Relaxed structures: Sr2BiTaO6

In Sr2BiTaO6, every Bi atom was replaced by Al, Sc or La. Each began in the structure of Sr2BiTaO6, and the atoms and the lattice relaxed within its symmetry.

Sr2AlTaO6 (R-3), relaxed in PBEsol (VASP):
{"group": "R-3", "cell": {"a": 5.5, "c": 13.471}, "sites": [["Al", "3a", 0, 0, 0], ["O", "18f", 0.0061, 0.4985, 0.7485], ["Sr", "6c", 0, 0, 0.25], ["Ta", "3b", 0, 0, 0.5]]}
